Relaxed structures: MnFeNi2

Biaxial strain was applied to MnFeNi2 in the (100) plane. Positive strain is tensile. Indices refer to the conventional cell of the ordered crystal (Pmmm). On the tetragonal axes of the simpler crystal in which Mn and Fe aren't told apart, (100) is of the type {100}. The atoms and the rest of the lattice relaxed, so that the only stress is the imposed one.

MnFeNi2 (Pmmm), -2% biaxial strain in the (100) plane, spin-polarized, relaxed in PBE (VASP):
{"group": "Pmmm", "cell": {"a": 2.672, "b": 3.363, "c": 5.151}, "sites": [["Fe", "1c", 0, 0, 0.5], ["Mn", "1a", 0, 0, 0], ["Ni", "2t", 0.5, 0.5, 0.2545]]}

MnFeNi2 (Pmmm), -1% biaxial strain in the (100) plane, spin-polarized, relaxed in PBE (VASP):
{"group": "Pmmm", "cell": {"a": 2.647, "b": 3.397, "c": 5.204}, "sites": [["Fe", "1c", 0, 0, 0.5], ["Mn", "1a", 0, 0, 0], ["Ni", "2t", 0.5, 0.5, 0.2546]]}

MnFeNi2 (Pmmm), +1% biaxial strain in the (100) plane, spin-polarized, relaxed in PBE (VASP):
{"group": "Pmmm", "cell": {"a": 2.607, "b": 3.466, "c": 5.309}, "sites": [["Fe", "1c", 0, 0, 0.5], ["Mn", "1a", 0, 0, 0], ["Ni", "2t", 0.5, 0.5, 0.255]]}

MnFeNi2 (Pmmm), +2% biaxial strain in the (100) plane, spin-polarized, relaxed in PBE (VASP):
{"group": "Pmmm", "cell": {"a": 2.59, "b": 3.5, "c": 5.361}, "sites": [["Fe", "1c", 0, 0, 0.5], ["Mn", "1a", 0, 0, 0], ["Ni", "2t", 0.5, 0.5, 0.2554]]}

MnFeNi2 (Pmmm), +2% biaxial strain in the (100) plane, other dimensions held, spin-polarized, relaxed in PBE (VASP):
{"group": "Pmmm", "cell": {"a": 2.626, "b": 3.5, "c": 5.361}, "sites": [["Fe", "1c", 0, 0, 0.5], ["Mn", "1a", 0, 0, 0], ["Ni", "2t", 0.5, 0.5, 0.2557]]}
